Relaxed structures: NbP

In NbP, a fraction x of the Nb atoms was replaced by Ta. Every composition used one cell of 8 atoms with 4 of these sites, and the atoms and the lattice relaxed.

NbP (Fdd2), relaxed in PBE:
{"group": "Fdd2", "cell": {"a": 4.733, "b": 4.736, "c": 11.421}, "sites": [["Nb", "8a", 0, 0, 0.5], ["P", "8a", 0, 0, 0.9174]]}

NbP (Fdd2), relaxed in r2SCAN:
{"group": "Fdd2", "cell": {"a": 4.724, "b": 4.726, "c": 11.44}, "sites": [["Nb", "8a", 0, 0, 0.5001], ["P", "8a", 0, 0, 0.9172]]}

TaNb3P4 (C2), relaxed in PBE:
{"group": "C2", "cell": {"a": 4.73, "b": 11.414, "c": 4.732, "beta": 90.11}, "sites": [["Nb", "2a", 0, 0.4996, 0], ["Nb", "4c", 0.2491, 0.25, 0.2501], ["P", "2a", 0, 0.0825, 0], ["P", "2b", 0, 0.5826, 0.5], ["P", "4c", 0.249, 0.8328, 0.2501], ["Ta", "2b", 0, 0.0002, 0.5]]}

TaNbP2 (Pc), relaxed in PBE:
{"group": "Pc", "cell": {"a": 4.727, "b": 4.729, "c": 6.174, "beta": 112.51}, "sites": [["Nb", "2a", 0.5013, 0.3748, 0.5007], ["P", "2a", 0.4163, 0.1249, 0.8346], ["P", "2a", 0.9183, 0.3749, 0.3346], ["Ta", "2a", 0.9989, 0.1248, 0.9996]]}

Ta3NbP4 (C2), relaxed in PBE:
{"group": "C2", "cell": {"a": 4.723, "b": 11.403, "c": 4.725, "beta": 90.11}, "sites": [["Nb", "2a", 0, 0.4996, 0], ["P", "2a", 0, 0.0828, 0], ["P", "2b", 0, 0.5828, 0.5], ["P", "4c", 0.249, 0.8327, 0.7499], ["Ta", "2b", 0, 0.0002, 0.5], ["Ta", "4c", 0.249, 0.2498, 0.7498]]}

TaP (Fdd2), relaxed in PBE:
{"group": "Fdd2", "cell": {"a": 4.72, "b": 4.721, "c": 11.398}, "sites": [["P", "8a", 0, 0, 0.9172], ["Ta", "8a", 0, 0, 0.5002]]}

TaP (Fdd2), relaxed in r2SCAN:
{"group": "Fdd2", "cell": {"a": 4.701, "b": 4.703, "c": 11.382}, "sites": [["P", "8a", 0, 0, 0.9171], ["Ta", "8a", 0, 0, 0.5003]]}
